Relaxed structures: SnBiSbTe4

One point defect at a time was put into SnBiSbTe4: Sb vacancy; Te vacancy (next to 3 Bi and 3 Sn); Sn-on-Bi antisite. The perfect cell has 28 atoms. Its lattice was held, and the atoms relaxed.

A neutral Te vacancy (next to 3 Bi and 3 Sn) in SnBiSbTe4 (R3m), 28-atom cell, relaxed in rev-vdW-DF2 (VASP):
{"group": "R3m", "cell": {"a": 8.812, "c": 41.66}, "sites": [["Bi", "3a", 0, 0, 0.5734], ["Bi", "9b", 0.1755, 0.351, 0.9085], ["Sb", "3a", 0, 0, 0.4272], ["Sb", "9b", 0.1668, 0.3337, 0.759], ["Sn", "3a", 0, 0, 0.0013], ["Sn", "9b", 0.012, 0.506, 0.9994], ["Te", "3a", 0, 0, 0.1319], ["Te", "3a", 0, 0, 0.7075], ["Te", "3a", 0, 0, 0.8696], ["Te", "9b", 0.0001, 0.5001, 0.7127], ["Te", "9b", 0.001, 0.5005, 0.2893], ["Te", "9b", 0.0012, 0.5006, 0.8649], ["Te", "9b", 0.1683, 0.3365, 0.4662]]}

A neutral Sn-on-Bi antisite in SnBiSbTe4 (R3m), 28-atom cell, relaxed in rev-vdW-DF2 (VASP):
{"group": "R3m", "cell": {"a": 8.812, "c": 41.66}, "sites": [["Bi", "9b", 0.1675, 0.335, 0.9055], ["Sb", "3a", 0, 0, 0.425], ["Sb", "9b", 0.1672, 0.3345, 0.7607], ["Sn", "3a", 0, 0, 0.5727], ["Sn", "3a", 0, 0, 0.9983], ["Sn", "9b", 0.1671, 0.3342, 0.3346], ["Te", "3a", 0, 0, 0.1345], ["Te", "3a", 0, 0, 0.2892], ["Te", "3a", 0, 0, 0.7131], ["Te", "3a", 0, 0, 0.8639], ["Te", "9b", 0.0005, 0.5002, 0.2896], ["Te", "9b", 0.0007, 0.5003, 0.713], ["Te", "9b", 0.0011, 0.5006, 0.1334], ["Te", "9b", 0.1687, 0.3374, 0.1977]]}
